Crystal record: CrRh7 (Fm-3m)

The starting structure is a calculated one from the Alexandria database (agm002265874).

The geometry is from r2SCAN (VASP, 450 eV cutoff) under symmetry constraints. Single-point runs followed with the hybrid HSE06 (our DFT code). Values from PBEsol (VASP) follow a separate relaxation.

Computing times, on virtual CPUs of a shared AMD EPYC server
Method | k-points | One run
r2SCAN (VASP) | 8×8×8 | not given
PBEsol (VASP) | 8×8×8 | not given
SCAN (GPAW) | 8×8×8 | 3.1 min on 8 CPUs
mBEEF (VASP) | 8×8×8 | not given
HSE06 (our DFT code) | 7×7×7 | not given
PBEsol+DMFT (w2dynamics) | 12×12×12 | not given
One run is the wall time to compute the 8-atom cell from scratch, at fixed geometry with those k-points, plus any analysis of its bands, orbitals and charges, which differs between methods. DMFT's k-points and times are for primitive cells, which can have fewer atoms, and one run covers its bands and all the iterations of its loop.

r2SCAN tends to overstate a metal's moments. Optical values are for the mean permittivity over polarisations, from direct transitions, broadened by 0.1 eV or more, and lack excitons, local fields and phonons. They have a k-mesh of their own (12×12×12), which can leave them a few per cent off. Free electrons have Gaussian fillings of 0.2 eV here, and an assumed damping of 0.1 eV. In tests on known metals, the reflectance of orange or red light was typically 5 points off, but up to 30 in coloured ones such as copper and gold. In tests on known crystals, the index and extinction at 193 nm were typically 0.1 off, and at times 0.6. HSE06 tends to make a metal's bands too wide and its moments too large, so a GGA is often nearer to measurement. Bulk CrRh7 was computed with parallel spins. At its relaxed geometry under PBEsol, the lower of two antiparallel starts ends about 80 meV per magnetic atom higher, and no other order was tried. That test may not hold for r2SCAN, which finds much larger moments.

data_CrRh7
_symmetry_space_group_name_H-M 'Fm-3m'
_symmetry_Int_Tables_number 225
_cell_length_a 7.599
_cell_length_b 7.599
_cell_length_c 7.599
_cell_angle_alpha 90
_cell_angle_beta 90
_cell_angle_gamma 90
loop_
_atom_site_label
_atom_site_fract_x
_atom_site_fract_y
_atom_site_fract_z
Cr1 0 0 0
Rh1 0 0 0.5
Rh2 0 0.25 0.25

At 0 K, the machine-learned potential PET-OMat-S finds no imaginary vibration in a supercell of 64 atoms.

Property | r2SCAN | HSE06 | PBEsol
Formation energy (eV/atom) | −0.089 | n/a | −0.057
Spin moment per atom (μB) | 0.26 | 0.14 | 0.23
Volume per atom (Å³) | 13.71 | n/a | 13.34
Reflectance at 589 nm (%) | 80.8 | n/a | 79.9
Refractive index at 589 nm | 2.07 | n/a | 2.40
Extinction coefficient at 193 nm | 2.21 | n/a | 2.18

It has no band gap in r2SCAN, and the states at the Fermi level are mainly Rh d. It has none in HSE06 either. The hybrid HISS in our DFT code has no result, as its electronic state failed the program's own checks. Dynamical mean-field theory (PBEsol+DMFT in w2dynamics; U = 4.5 eV and J = 0.7 eV on Cr d; U = 4.5 eV and J = 0.67 eV on Rh d) describes the paramagnet at 600 K. Such results depend on U and J. The paramagnet is a bad metal, in which d electrons of Cr scatter too strongly to form quasiparticles, so it has no mass enhancement. It has unscreened d moments of up to 2.5 μB.